Relaxed structures: MoSSe

Biaxial strain was applied to MoSSe in the (0001) plane. Positive strain is tensile. The atoms and the rest of the lattice relaxed, so that the only stress is the imposed one.

MoSSe (P3m1), -3% biaxial strain in the (0001) plane, relaxed in PBE+D3(BJ) (GPAW):
{"group": "P3m1", "cell": {"a": 3.113, "c": 25.073}, "sites": [["Mo", "1a", 0, 0, 0.3729], ["Mo", "1a", 0, 0, 0.8822], ["Mo", "1b", "1/3", "2/3", 0.123], ["Mo", "1b", "1/3", "2/3", 0.6219], ["S", "1a", 0, 0, 0.0601], ["S", "1a", 0, 0, 0.186], ["S", "1a", 0, 0, 0.5595], ["S", "1b", "1/3", "2/3", 0.9447], ["Se", "1a", 0, 0, 0.6916], ["Se", "1b", "1/3", "2/3", 0.3036], ["Se", "1b", "1/3", "2/3", 0.4421], ["Se", "1b", "1/3", "2/3", 0.8125]]}

MoSSe (P3m1), -1.5% biaxial strain in the (0001) plane, relaxed in PBE+D3(BJ) (GPAW):
{"group": "P3m1", "cell": {"a": 3.161, "c": 24.926}, "sites": [["Mo", "1a", 0, 0, 0.3729], ["Mo", "1a", 0, 0, 0.8821], ["Mo", "1b", "1/3", "2/3", 0.123], ["Mo", "1b", "1/3", "2/3", 0.622], ["S", "1a", 0, 0, 0.0604], ["S", "1a", 0, 0, 0.1857], ["S", "1a", 0, 0, 0.5598], ["S", "1b", "1/3", "2/3", 0.9443], ["Se", "1a", 0, 0, 0.6913], ["Se", "1b", "1/3", "2/3", 0.304], ["Se", "1b", "1/3", "2/3", 0.4418], ["Se", "1b", "1/3", "2/3", 0.8128]]}

MoSSe (P3m1), +3% biaxial strain in the (0001) plane, relaxed in PBE+D3(BJ) (GPAW):
{"group": "P3m1", "cell": {"a": 3.306, "c": 24.518}, "sites": [["Mo", "1a", 0, 0, 0.373], ["Mo", "1a", 0, 0, 0.8818], ["Mo", "1b", "1/3", "2/3", 0.1231], ["Mo", "1b", "1/3", "2/3", 0.6221], ["S", "1a", 0, 0, 0.0613], ["S", "1a", 0, 0, 0.185], ["S", "1a", 0, 0, 0.5608], ["S", "1b", "1/3", "2/3", 0.9431], ["Se", "1a", 0, 0, 0.6904], ["Se", "1b", "1/3", "2/3", 0.3052], ["Se", "1b", "1/3", "2/3", 0.4408], ["Se", "1b", "1/3", "2/3", 0.8135]]}

MoSSe (P3m1), +3% biaxial strain in the (0001) plane, other dimensions held, relaxed in PBE+D3(BJ) (GPAW):
{"group": "P3m1", "cell": {"a": 3.306, "c": 24.781}, "sites": [["Mo", "1a", 0, 0, 0.3731], ["Mo", "1a", 0, 0, 0.8817], ["Mo", "1b", "1/3", "2/3", 0.1232], ["Mo", "1b", "1/3", "2/3", 0.622], ["S", "1a", 0, 0, 0.0619], ["S", "1a", 0, 0, 0.1845], ["S", "1a", 0, 0, 0.5614], ["S", "1b", "1/3", "2/3", 0.9424], ["Se", "1a", 0, 0, 0.6897], ["Se", "1b", "1/3", "2/3", 0.3059], ["Se", "1b", "1/3", "2/3", 0.4402], ["Se", "1b", "1/3", "2/3", 0.814]]}
